Computed properties of Rb2I2BrCl (P-1)

This crystal was derived from RbICl (P-1) by making a 2 + 2 superlattice of Cl and Br (100) planes (on the ordered crystal's own axes).

How was it computed?
Structure relaxed by r2SCAN in our DFT code. Also run on that structure: the hybrid HSE06 (Quantum ESPRESSO). Relaxed separately: PBEsol (our DFT code).

Computing times, on virtual CPUs of a shared AMD EPYC server
Method | k-points | One run
r2SCAN (our DFT code) | 6×3×2 | 2.2 min on 1 CPU
PBEsol (our DFT code) | 6×3×2 | 63 s on 1 CPU
r2SCAN+D3(BJ) (our DFT code) | 6×3×2 | 2 min on 2 CPUs
HSE06 (Quantum ESPRESSO) | 3×2×1 | not given
One run is the wall time to compute the 12-atom cell from scratch, at fixed geometry with those k-points, plus any analysis of its bands, orbitals and charges, which differs between methods.

The relaxed crystal lies within 0.1 Å of the higher symmetry C2/m. In a test of crystals so near a higher symmetry, about one in twenty had stopped over 1 meV per atom short of its minimum. The HSE06 k-mesh misses a band edge, which was reached by a step of 0.12 eV along the r2SCAN bands. Spin-orbit coupling is left out of the properties listed below, though the crystal holds I. The formation energy's elemental references include the Br2 molecule and the I2 molecule.

Where are the atoms?
{"space_group": "P-1 (No. 2)", "abc_angstrom": [4.733, 9.473, 11.906], "angles": [88.73, 78.59, 89.99], "sites": [["Br", "2i", 0.6873, 0.3777, 0.1264], ["Cl", "2i", 0.3102, 0.1244, 0.8787], ["Rb", "2i", 0.1658, 0.6348, 0.1694], ["Rb", "2i", 0.17, 0.1097, 0.161], ["I", "2i", 0.5583, 0.2907, 0.3837], ["I", "2i", 0.4435, 0.1995, 0.6119]]}

What does the calculation predict?
Property | r2SCAN | HSE06 | PBEsol
Band gap (eV) | 2.22 | 2.88 | 1.95
Formation energy (eV/atom) | −1.519 | n/a | −1.387
Volume per atom (Å³) | 43.60 | n/a | 41.89
Mean static permittivity | 7.8 | n/a | 8.3
Bulk modulus (GPa) | n/a | n/a | 10

In r2SCAN the gap is direct in this ordered cell; the valence edge is mainly I p; the conduction edge is mainly I p.

What is known of its stability?
At 0 K, r2SCAN finds no imaginary vibration at the zone centre.